Relaxed structures: InSb

Films of InSb with (10-10) faces were cut to different thicknesses. Each has the bulk's composition, and bare surfaces. The in-plane lattice was held at the bulk's, and all atoms relaxed.

The (10-10) surface of InSb (P63mc), 4.1 Å film, relaxed in PBE (VASP):
4
Lattice="4.6811 0 0 0 7.6991 0 0 0 14.3513" pbc="T T F"
Sb 2.341 2.618 6.039
In 0 3.926 7.017
In 2.341 0.077 7.335
Sb 0 6.468 8.312

The (10-10) surface of InSb (P63mc), 12.2 Å film, relaxed in PBE (VASP):
12
Lattice="4.6811 0 0 0 7.6991 0 0 0 22.4592" pbc="T T F"
Sb 2.341 2.899 6.171
In 2.341 0.286 7.156
In 0 3.545 7.731
Sb 0 6.512 7.883
Sb 0 2.716 10.499
In 0 7.525 10.611
In 2.341 3.675 11.849
Sb 2.341 6.566 11.96
Sb 2.341 2.663 14.576
In 2.341 7.394 14.729
In 0 4.135 15.303
Sb 0 6.748 16.289

The (10-10) surface of InSb (P63mc), 16.2 Å film, relaxed in PBE (VASP):
16
Lattice="4.6811 0 0 0 7.6991 0 0 0 26.5131" pbc="T T F"
Sb 2.341 2.92 6.183
In 2.341 0.304 7.157
In 0 3.556 7.748
Sb 0 6.527 7.875
Sb 0 2.739 10.518
In 0 7.553 10.595
In 2.341 3.697 11.865
Sb 2.341 6.58 11.94
Sb 2.341 2.73 14.573
In 2.341 7.546 14.648
In 0 3.703 15.918
Sb 0 6.589 15.995
Sb 0 2.678 18.638
In 0 7.406 18.766
In 2.341 4.154 19.356
Sb 2.341 6.77 20.33
